FeNi2 (P2/m)

The starting structure is that of Ni (Fm-3m), with 1/3 of the Ni replaced by Fe in one ordered arrangement.

Structure relaxed by PBEsol in the program Quantum ESPRESSO. Also run on that structure: r2SCAN (VASP). Relaxed separately: the machine-learned potential PET-OMat-S.

Computing times, on virtual CPUs of a shared server
Method | k-points | One run
PBEsol (Quantum ESPRESSO) | 8×14×6 | 3.1 min on 16 CPUs
r2SCAN (VASP) | 8×14×6 | not given
PET-OMat-S | n/a | 1.7 s on 1 CPU
One run is the wall time to compute the 6-atom cell from scratch, at fixed geometry with those k-points, plus any analysis of its bands, orbitals and charges, which differs between methods.

The density of states is a broadened average over interpolated bands, and can be 20% or more from the value at the Fermi level itself. Bulk FeNi2 was computed with parallel spins. At its relaxed geometry under PBEsol, the lower of two antiparallel starts ends about 35 meV per magnetic atom higher, and no other order was tried.

The crystal is monoclinic, P2/m (No. 10), with a = 4.290 Å, b = 2.468 Å, c = 6.047 Å, β = 90.5°. Its sites are Fe 2n (0.175, 1/2, 0.666); Ni 1a (0, 0, 0), 1e (1/2, 1/2, 0), 2m (0.327, 0, 0.333).

At 0 K, PET-OMat-S finds no imaginary vibration in a supercell of 48 atoms.

Property | PBEsol | PET-OMat-S | r2SCAN
Formation energy (eV/atom) | −0.044 | −0.047 | n/a
Spin moment per atom (μB) | 1.31 | n/a | 1.42
Volume per atom (Å³) | 10.67 | 11.08 | n/a
Bulk modulus (GPa) | n/a | 166 | n/a
Density of states at E_F (states/eV per atom) | 0.90 | n/a | 0.75

It has no band gap in PBEsol, and the states at the Fermi level are mainly Ni d and Fe d. The force field EAM disagrees on the bulk modulus, giving 281 GPa.

The measured saturation moment per atom is 1.444 μB at 2 K (Wang, 2012; on samples of about this composition whose sites are disordered; it includes the orbital moment), while PBEsol gives 1.31 μB.